Computed properties of ZrTiSe2Te2 (P2/m)

The starting structure is that of ZrTiSe4 (P2/m), with half of the Se replaced by Te in one ordered arrangement.

Method
We optimised the atoms and lattice with plane-wave PBE+D3(BJ) in GPAW, keeping the symmetry. We then ran LAK (VASP) on the result.

Computing times, on virtual CPUs of a shared server
Method | k-points | One run
PBE+D3(BJ) (GPAW) | 6×10×6 | 3.1 min on 6 CPUs
LAK (VASP) | 6×10×6 | not given
One run is the wall time to compute the 6-atom cell from scratch, at fixed geometry with those k-points, plus any analysis of its bands, orbitals and charges, which differs between methods.

The density of states is a broadened average over interpolated bands, and can be 20% or more from the value at the Fermi level itself. The k-mesh alone can make changes of about 3% in the density of states, so its trend here is hardly resolved.

Structure
The crystal is monoclinic (P2/m). Its primitive cell in POSCAR format:
ZrTiSe2Te2
1.0
0 -0.2532 6.408
-3.6756 0 0
0 -6.2654 -0.004
Ti Se Zr Te
1 2 1 2
Direct
0 0 0
0.3124 0 0.2486
0.6876 0 0.7514
0.5 0.5 0
0.1677 0.5 0.7114
0.8323 0.5 0.2886

Properties
Method | Formation energy (eV/atom) | Volume per atom (Å³) | Density of states at E_F (states/eV per atom)
PBE+D3(BJ) | −1.001 | 24.60 | 0.30
LAK | n/a | n/a | 0.23

It has no band gap in PBE+D3(BJ).